Relaxed structures: Pd2CuIn

In Pd2CuIn, every In atom was replaced by Al or Sn. Each began in the structure of Pd2CuIn, and the atoms and the lattice relaxed within its symmetry.

Pd2CuIn (P4/mmm), relaxed in LDA (our DFT code):
{"group": "P4/mmm", "cell": {"a": 3.985, "c": 3.648}, "sites": [["Cu", "1a", 0, 0, 0], ["In", "1c", 0.5, 0.5, 0], ["Pd", "2e", 0, 0.5, 0.5]]}

Pd2CuIn (P4/mmm), relaxed in rMS-RPBEl (VASP):
{"group": "P4/mmm", "cell": {"a": 4.05, "c": 3.71}, "sites": [["Cu", "1a", 0, 0, 0], ["In", "1c", 0.5, 0.5, 0], ["Pd", "2e", 0, 0.5, 0.5]]}

Pd2CuIn (P4/mmm), relaxed in HSE06 (our DFT code):
{"group": "P4/mmm", "cell": {"a": 4.096, "c": 3.677}, "sites": [["Cu", "1a", 0, 0, 0], ["In", "1c", 0.5, 0.5, 0], ["Pd", "2e", 0, 0.5, 0.5]]}

Pd2CuAl (P4/mmm), relaxed in r2SCAN+rVV10 (our DFT code):
{"group": "P4/mmm", "cell": {"a": 3.965, "c": 3.418}, "sites": [["Al", "1c", 0.5, 0.5, 0], ["Cu", "1a", 0, 0, 0], ["Pd", "2e", 0, 0.5, 0.5]]}

Pd2CuAl (P4/mmm), relaxed in rMS-RPBEl (VASP):
{"group": "P4/mmm", "cell": {"a": 3.966, "c": 3.453}, "sites": [["Al", "1c", 0.5, 0.5, 0], ["Cu", "1a", 0, 0, 0], ["Pd", "2e", 0, 0.5, 0.5]]}

Pd2CuSn (P4/mmm), relaxed in r2SCAN+rVV10 (our DFT code):
{"group": "P4/mmm", "cell": {"a": 3.989, "c": 3.808}, "sites": [["Cu", "1a", 0, 0, 0], ["Pd", "2e", 0, 0.5, 0.5], ["Sn", "1c", 0.5, 0.5, 0]]}

Pd2CuSn (P4/mmm), relaxed in rMS-RPBEl (VASP):
{"group": "P4/mmm", "cell": {"a": 3.998, "c": 3.817}, "sites": [["Cu", "1a", 0, 0, 0], ["Pd", "2e", 0, 0.5, 0.5], ["Sn", "1c", 0.5, 0.5, 0]]}

Pd2CuSn (P4/mmm), relaxed in HSE06 (our DFT code):
{"group": "P4/mmm", "cell": {"a": 4.022, "c": 3.816}, "sites": [["Cu", "1a", 0, 0, 0], ["Pd", "2e", 0, 0.5, 0.5], ["Sn", "1c", 0.5, 0.5, 0]]}

Pd2CuAl (P4/mmm), held on the lattice of Pd2CuIn, relaxed in r2SCAN (our DFT code):
{"group": "P4/mmm", "cell": {"a": 4.062, "c": 3.695}, "sites": [["Al", "1c", 0.5, 0.5, 0], ["Cu", "1a", 0, 0, 0], ["Pd", "2e", 0, 0.5, 0.5]]}

Pd2CuAl (P4/mmm), held on the lattice of Pd2CuIn, relaxed in PBEsol (VASP):
{"group": "P4/mmm", "cell": {"a": 4.029, "c": 3.686}, "sites": [["Al", "1c", 0.5, 0.5, 0], ["Cu", "1a", 0, 0, 0], ["Pd", "2e", 0, 0.5, 0.5]]}

Pd2CuAl (P4/mmm), held on the lattice of Pd2CuIn, relaxed in LDA (our DFT code):
{"group": "P4/mmm", "cell": {"a": 3.985, "c": 3.648}, "sites": [["Al", "1c", 0.5, 0.5, 0], ["Cu", "1a", 0, 0, 0], ["Pd", "2e", 0, 0.5, 0.5]]}

Pd2CuAl (P4/mmm), held on the lattice of Pd2CuIn, relaxed in r2SCAN+rVV10 (our DFT code):
{"group": "P4/mmm", "cell": {"a": 4.042, "c": 3.679}, "sites": [["Al", "1c", 0.5, 0.5, 0], ["Cu", "1a", 0, 0, 0], ["Pd", "2e", 0, 0.5, 0.5]]}

Pd2CuAl (P4/mmm), held on the lattice of Pd2CuIn, relaxed in rMS-RPBEl (VASP):
{"group": "P4/mmm", "cell": {"a": 4.05, "c": 3.711}, "sites": [["Al", "1c", 0.5, 0.5, 0], ["Cu", "1a", 0, 0, 0], ["Pd", "2e", 0, 0.5, 0.5]]}

Pd2CuAl (P4/mmm), held on the lattice of Pd2CuIn, relaxed in HSE06 (our DFT code):
{"group": "P4/mmm", "cell": {"a": 4.096, "c": 3.677}, "sites": [["Al", "1c", 0.5, 0.5, 0], ["Cu", "1a", 0, 0, 0], ["Pd", "2e", 0, 0.5, 0.5]]}
